Relaxed structures: Ni5InTe

In Ni5InTe, every Ni atom was replaced by Cu or Zn. Each began in the structure of Ni5InTe, and the atoms and the lattice relaxed within its symmetry.

Ni5InTe (P4/mmm), relaxed in optB86b-vdW (VASP):
{"group": "P4/mmm", "cell": {"a": 3.728, "c": 7.123}, "sites": [["In", "1c", 0.5, 0.5, 0], ["Ni", "1a", 0, 0, 0], ["Ni", "4i", 0, 0.5, 0.2586], ["Te", "1b", 0, 0, 0.5]]}

Ni5InTe (P4/mmm), relaxed in OFR2 (VASP):
{"group": "P4/mmm", "cell": {"a": 3.703, "c": 7.052}, "sites": [["In", "1c", 0.5, 0.5, 0], ["Ni", "1a", 0, 0, 0], ["Ni", "4i", 0, 0.5, 0.2589], ["Te", "1b", 0, 0, 0.5]]}

Ni5InTe (P4/mmm), relaxed in vdW-DF-C09 (SIESTA):
{"group": "P4/mmm", "cell": {"a": 3.699, "c": 7.181}, "sites": [["In", "1c", 0.5, 0.5, 0], ["Ni", "1a", 0, 0, 0], ["Ni", "4i", 0, 0.5, 0.2567], ["Te", "1b", 0, 0, 0.5]]}

Cu5InTe (P4/mmm), relaxed in PBEsol (our DFT code):
{"group": "P4/mmm", "cell": {"a": 3.789, "c": 7.553}, "sites": [["Cu", "1a", 0, 0, 0], ["Cu", "4i", 0, 0.5, 0.2498], ["In", "1c", 0.5, 0.5, 0], ["Te", "1b", 0, 0, 0.5]]}

Cu5InTe (P4/mmm), relaxed in optB86b-vdW (VASP):
{"group": "P4/mmm", "cell": {"a": 3.831, "c": 7.646}, "sites": [["Cu", "1a", 0, 0, 0], ["Cu", "4i", 0, 0.5, 0.249], ["In", "1c", 0.5, 0.5, 0], ["Te", "1b", 0, 0, 0.5]]}

Cu5InTe (P4/mmm), relaxed in OFR2 (VASP):
{"group": "P4/mmm", "cell": {"a": 3.803, "c": 7.54}, "sites": [["Cu", "1a", 0, 0, 0], ["Cu", "4i", 0, 0.5, 0.2494], ["In", "1c", 0.5, 0.5, 0], ["Te", "1b", 0, 0, 0.5]]}

Cu5InTe (P4/mmm), relaxed in r2SCAN+rVV10 (our DFT code):
{"group": "P4/mmm", "cell": {"a": 3.811, "c": 7.528}, "sites": [["Cu", "1a", 0, 0, 0], ["Cu", "4i", 0, 0.5, 0.2496], ["In", "1c", 0.5, 0.5, 0], ["Te", "1b", 0, 0, 0.5]]}

Cu5InTe (P4/mmm), relaxed in HSE06 (our DFT code):
{"group": "P4/mmm", "cell": {"a": 3.875, "c": 7.599}, "sites": [["Cu", "1a", 0, 0, 0], ["Cu", "4i", 0, 0.5, 0.2543], ["In", "1c", 0.5, 0.5, 0], ["Te", "1b", 0, 0, 0.5]]}

Cu5InTe (P4/mmm), relaxed in vdW-DF-C09 (SIESTA):
{"group": "P4/mmm", "cell": {"a": 3.803, "c": 7.717}, "sites": [["Cu", "1a", 0, 0, 0], ["Cu", "4i", 0, 0.5, 0.2465], ["In", "1c", 0.5, 0.5, 0], ["Te", "1b", 0, 0, 0.5]]}

Zn5InTe (P4/mmm), unstable to distortion according to a learned potential, relaxed in PBEsol (our DFT code):
{"group": "P4/mmm", "cell": {"a": 4.03, "c": 8.205}, "sites": [["In", "1c", 0.5, 0.5, 0], ["Te", "1b", 0, 0, 0.5], ["Zn", "1a", 0, 0, 0], ["Zn", "4i", 0, 0.5, 0.2463]]}

Zn5InTe (P4/mmm), unstable to distortion according to a learned potential, relaxed in optB86b-vdW (VASP):
{"group": "P4/mmm", "cell": {"a": 4.084, "c": 8.342}, "sites": [["In", "1c", 0.5, 0.5, 0], ["Te", "1b", 0, 0, 0.5], ["Zn", "1a", 0, 0, 0], ["Zn", "4i", 0, 0.5, 0.2472]]}

Zn5InTe (P4/mmm), unstable to distortion according to a learned potential, relaxed in OFR2 (VASP):
{"group": "P4/mmm", "cell": {"a": 4.039, "c": 8.18}, "sites": [["In", "1c", 0.5, 0.5, 0], ["Te", "1b", 0, 0, 0.5], ["Zn", "1a", 0, 0, 0], ["Zn", "4i", 0, 0.5, 0.245]]}

Zn5InTe (P4/mmm), unstable to distortion according to a learned potential, relaxed in r2SCAN+rVV10 (our DFT code):
{"group": "P4/mmm", "cell": {"a": 4.043, "c": 8.187}, "sites": [["In", "1c", 0.5, 0.5, 0], ["Te", "1b", 0, 0, 0.5], ["Zn", "1a", 0, 0, 0], ["Zn", "4i", 0, 0.5, 0.2448]]}

Zn5InTe (P4/mmm), unstable to distortion according to a learned potential, relaxed in HSE06 (our DFT code):
{"group": "P4/mmm", "cell": {"a": 4.156, "c": 8.222}, "sites": [["In", "1c", 0.5, 0.5, 0], ["Te", "1b", 0, 0, 0.5], ["Zn", "1a", 0, 0, 0], ["Zn", "4i", 0, 0.5, 0.2446]]}

Cu5InTe (P4/mmm), held on the lattice of Ni5InTe, relaxed in r2SCAN (our DFT code):
{"group": "P4/mmm", "cell": {"a": 3.73, "c": 7.027}, "sites": [["Cu", "1a", 0, 0, 0], ["Cu", "4i", 0, 0.5, 0.2534], ["In", "1c", 0.5, 0.5, 0], ["Te", "1b", 0, 0, 0.5]]}

Cu5InTe (P4/mmm), held on the lattice of Ni5InTe, relaxed in PBEsol (our DFT code):
{"group": "P4/mmm", "cell": {"a": 3.696, "c": 7.048}, "sites": [["Cu", "1a", 0, 0, 0], ["Cu", "4i", 0, 0.5, 0.2538], ["In", "1c", 0.5, 0.5, 0], ["Te", "1b", 0, 0, 0.5]]}

Cu5InTe (P4/mmm), held on the lattice of Ni5InTe, relaxed in optB86b-vdW (VASP):
{"group": "P4/mmm", "cell": {"a": 3.727, "c": 7.124}, "sites": [["Cu", "1a", 0, 0, 0], ["Cu", "4i", 0, 0.5, 0.2532], ["In", "1c", 0.5, 0.5, 0], ["Te", "1b", 0, 0, 0.5]]}

Cu5InTe (P4/mmm), held on the lattice of Ni5InTe, relaxed in OFR2 (VASP):
{"group": "P4/mmm", "cell": {"a": 3.703, "c": 7.051}, "sites": [["Cu", "1a", 0, 0, 0], ["Cu", "4i", 0, 0.5, 0.2535], ["In", "1c", 0.5, 0.5, 0], ["Te", "1b", 0, 0, 0.5]]}

Cu5InTe (P4/mmm), held on the lattice of Ni5InTe, relaxed in r2SCAN+rVV10 (our DFT code):
{"group": "P4/mmm", "cell": {"a": 3.711, "c": 7.015}, "sites": [["Cu", "1a", 0, 0, 0], ["Cu", "4i", 0, 0.5, 0.2537], ["In", "1c", 0.5, 0.5, 0], ["Te", "1b", 0, 0, 0.5]]}

Cu5InTe (P4/mmm), held on the lattice of Ni5InTe, relaxed in HSE06 (our DFT code):
{"group": "P4/mmm", "cell": {"a": 3.775, "c": 6.835}, "sites": [["Cu", "1a", 0, 0, 0], ["Cu", "4i", 0, 0.5, 0.2574], ["In", "1c", 0.5, 0.5, 0], ["Te", "1b", 0, 0, 0.5]]}
